Relaxed structures: Mg3NbCo8

One point defect at a time was put into Mg3NbCo8: Mg vacancy (next to 12 Co, 1 Mg and 3 Nb); Mg vacancy (next to 12 Co and 4 Mg); Co-on-Mg antisite (next to 12 Co, 3 Mg and 1 Nb). The perfect cell has 36 atoms. Its lattice was held, and the atoms relaxed.

A neutral Mg vacancy (next to 12 Co, 1 Mg and 3 Nb) in Mg3NbCo8 (P3m1), 36-atom cell, spin-polarized, relaxed in r2SCAN:
{"group": "P31m", "cell": {"a": 8.322, "c": 7.83}, "sites": [["Co", "3c", 0, 0.1623, 0.3203], ["Co", "3c", 0, 0.3347, 0.5661], ["Co", "3c", 0, 0.3367, 0.0677], ["Co", "3c", 0, 0.5057, 0.8191], ["Co", "6d", 0.1664, 0.832, 0.8226], ["Co", "6d", 0.168, 0.5043, 0.3129], ["Mg", "1a", 0, 0, 0.6509], ["Mg", "2b", "1/3", "2/3", 0.0034], ["Mg", "2b", "1/3", "2/3", 0.6263], ["Mg", "3c", 0, 0.669, 0.5091], ["Nb", "3c", 0, 0.6885, 0.1295]]}

A neutral Mg vacancy (next to 12 Co, 1 Mg and 3 Nb) in Mg3NbCo8 (P3m1), 36-atom cell, spin-polarized, relaxed in PBEsol:
{"group": "P31m", "cell": {"a": 8.165, "c": 7.747}, "sites": [["Co", "3c", 0, 0.1632, 0.3143], ["Co", "3c", 0, 0.3337, 0.5651], ["Co", "3c", 0, 0.3365, 0.0666], ["Co", "3c", 0, 0.5043, 0.8198], ["Co", "6d", 0.1638, 0.8303, 0.8228], ["Co", "6d", 0.1685, 0.5056, 0.3126], ["Mg", "1a", 0, 0, 0.65], ["Mg", "2b", "1/3", "2/3", 0.0021], ["Mg", "2b", "1/3", "2/3", 0.6298], ["Mg", "3c", 0, 0.669, 0.5091], ["Nb", "3c", 0, 0.6866, 0.136]]}

A neutral Mg vacancy (next to 12 Co and 4 Mg) in Mg3NbCo8 (P3m1), 36-atom cell, spin-polarized, relaxed in r2SCAN:
{"group": "P31m", "cell": {"a": 8.322, "c": 7.83}, "sites": [["Co", "3c", 0, 0.1628, 0.3133], ["Co", "3c", 0, 0.333, 0.0693], ["Co", "3c", 0, 0.3388, 0.5651], ["Co", "3c", 0, 0.5104, 0.8204], ["Co", "6d", 0.1665, 0.3376, 0.8221], ["Co", "6d", 0.1688, 0.5044, 0.3156], ["Mg", "1a", 0, 0, 0.9789], ["Mg", "2b", "1/3", "2/3", 0.0033], ["Mg", "2b", "1/3", "2/3", 0.6255], ["Mg", "3c", 0, 0.687, 0.5169], ["Nb", "3c", 0, 0.6697, 0.1374]]}

A neutral Mg vacancy (next to 12 Co and 4 Mg) in Mg3NbCo8 (P3m1), 36-atom cell, spin-polarized, relaxed in PBEsol:
{"group": "P31m", "cell": {"a": 8.165, "c": 7.747}, "sites": [["Co", "3c", 0, 0.1627, 0.3082], ["Co", "3c", 0, 0.3356, 0.0664], ["Co", "3c", 0, 0.3412, 0.5654], ["Co", "3c", 0, 0.5072, 0.8199], ["Co", "6d", 0.1663, 0.8307, 0.8221], ["Co", "6d", 0.1691, 0.5043, 0.3154], ["Mg", "1a", 0, 0, 0.9791], ["Mg", "2b", "1/3", "2/3", 0.0011], ["Mg", "2b", "1/3", "2/3", 0.6272], ["Mg", "3c", 0, 0.6917, 0.5179], ["Nb", "3c", 0, 0.669, 0.1451]]}

A neutral Co-on-Mg antisite (next to 12 Co, 3 Mg and 1 Nb) in Mg3NbCo8 (P3m1), 36-atom cell, spin-polarized, relaxed in r2SCAN:
{"group": "P31m", "cell": {"a": 8.322, "c": 7.83}, "sites": [["Co", "1a", 0, 0, 0.5121], ["Co", "3c", 0, 0.4957, 0.3167], ["Co", "3c", 0, 0.6661, 0.0689], ["Co", "3c", 0, 0.6753, 0.5648], ["Co", "3c", 0, 0.8373, 0.8173], ["Co", "6d", 0.1629, 0.3322, 0.316], ["Co", "6d", 0.1682, 0.6657, 0.8208], ["Mg", "2b", "1/3", "2/3", 0.5109], ["Mg", "3c", 0, 0.3295, 0.625], ["Mg", "3c", 0, 0.3305, 0.002], ["Nb", "1a", 0, 0, 0.1525], ["Nb", "2b", "1/3", "2/3", 0.1339]]}

A neutral Co-on-Mg antisite (next to 12 Co, 3 Mg and 1 Nb) in Mg3NbCo8 (P3m1), 36-atom cell, spin-polarized, relaxed in PBEsol:
{"group": "P31m", "cell": {"a": 8.165, "c": 7.747}, "sites": [["Co", "1a", 0, 0, 0.5127], ["Co", "3c", 0, 0.496, 0.3136], ["Co", "3c", 0, 0.6661, 0.0661], ["Co", "3c", 0, 0.6753, 0.5645], ["Co", "3c", 0, 0.838, 0.8165], ["Co", "6d", 0.1627, 0.3315, 0.3154], ["Co", "6d", 0.1697, 0.6661, 0.8207], ["Mg", "2b", "1/3", "2/3", 0.5115], ["Mg", "3c", 0, 0.3283, 0.6263], ["Mg", "3c", 0, 0.3303, 0.0002], ["Nb", "1a", 0, 0, 0.16], ["Nb", "2b", "1/3", "2/3", 0.1424]]}
